Relaxed structures: Li5PS4Cl2

A uniaxial stress strained Li5PS4Cl2 along [010]. Positive strain is tensile. The atoms and the rest of the lattice relaxed, so that the only stress is the imposed one.

Li5PS4Cl2 (Amm2), -1.5% uniaxial strain along [010], relaxed in PBEsol (VASP):
{"group": "Amm2", "cell": {"a": 7.157, "b": 10.112, "c": 5.949}, "sites": [["Cl", "4e", 0.5, 0.1794, 0.8517], ["Li", "2b", 0.5, 0, 0.6176], ["Li", "8f", 0.2472, 0.1951, 0.1066], ["P", "2a", 0, 0, 0.5678], ["S", "4c", 0.2331, 0, 0.3662], ["S", "4d", 0, 0.1636, 0.773]]}

Li5PS4Cl2 (Amm2), -3% uniaxial strain along [010], relaxed in PBEsol (VASP):
{"group": "Amm2", "cell": {"a": 7.184, "b": 9.958, "c": 5.981}, "sites": [["Cl", "4e", 0.5, 0.18, 0.8518], ["Li", "2b", 0.5, 0, 0.6153], ["Li", "8f", 0.2475, 0.1957, 0.1052], ["P", "2a", 0, 0, 0.5691], ["S", "4c", 0.2323, 0, 0.3685], ["S", "4d", 0, 0.1654, 0.7741]]}

Li5PS4Cl2 (Amm2), -4.5% uniaxial strain along [010], relaxed in PBEsol (VASP):
{"group": "Amm2", "cell": {"a": 7.213, "b": 9.804, "c": 6.013}, "sites": [["Cl", "4e", 0.5, 0.1808, 0.8519], ["Li", "2b", 0.5, 0, 0.6133], ["Li", "8f", 0.2478, 0.1963, 0.1035], ["P", "2a", 0, 0, 0.5704], ["S", "4c", 0.2315, 0, 0.3711], ["S", "4d", 0, 0.1672, 0.7751]]}

Li5PS4Cl2 (Amm2), -4.5% uniaxial strain along [010], other dimensions held, relaxed in PBEsol (VASP):
{"group": "Amm2", "cell": {"a": 7.132, "b": 9.804, "c": 5.917}, "sites": [["Cl", "4e", 0.5, 0.18, 0.8507], ["Li", "2b", 0.5, 0, 0.6122], ["Li", "8f", 0.2479, 0.1965, 0.1043], ["P", "2a", 0, 0, 0.5706], ["S", "4c", 0.2331, 0, 0.3674], ["S", "4d", 0, 0.1668, 0.7788]]}
